Relaxed structures: Ti2CN

In Ti2CN, one C atom in 7 was replaced by B, O or P. All runs used one cell of 28 atoms, in which the atoms and the lattice relaxed.

B substituting for C in Ti2CN (R-3m), 1 in 7, relaxed in LDA (VASP):
{"group": "R-3", "cell": {"a": 7.906, "c": 14.697}, "sites": [["B", "3a", 0, 0, 0], ["C", "18f", 0.0472, 0.8096, 0.6667], ["N", "3b", 0, 0, 0.5], ["N", "18f", 0.0485, 0.8099, 0.1668], ["Ti", "6c", 0, 0, 0.2506], ["Ti", "18f", 0.0476, 0.8098, 0.4161], ["Ti", "18f", 0.048, 0.8066, 0.9154]]}

O substituting for C in Ti2CN (R-3m), 1 in 7, relaxed in LDA (VASP):
{"group": "R-3", "cell": {"a": 7.888, "c": 14.616}, "sites": [["C", "18f", 0.0488, 0.2398, 0.1669], ["N", "3a", 0, 0, 0], ["N", "18f", 0.0463, 0.2376, 0.6663], ["O", "3b", 0, 0, 0.5], ["Ti", "6c", 0, 0, 0.2491], ["Ti", "18f", 0.0464, 0.2448, 0.4148], ["Ti", "18f", 0.0469, 0.2382, 0.916]]}

P substituting for C in Ti2CN (R-3m), 1 in 7, relaxed in LDA (VASP):
{"group": "R-3", "cell": {"a": 7.99, "c": 14.81}, "sites": [["C", "18f", 0.0462, 0.8097, 0.6668], ["N", "3b", 0, 0, 0.5], ["N", "18f", 0.0526, 0.813, 0.1659], ["P", "3a", 0, 0, 0], ["Ti", "6c", 0, 0, 0.2512], ["Ti", "18f", 0.0458, 0.8095, 0.4155], ["Ti", "18f", 0.0473, 0.7922, 0.9117]]}
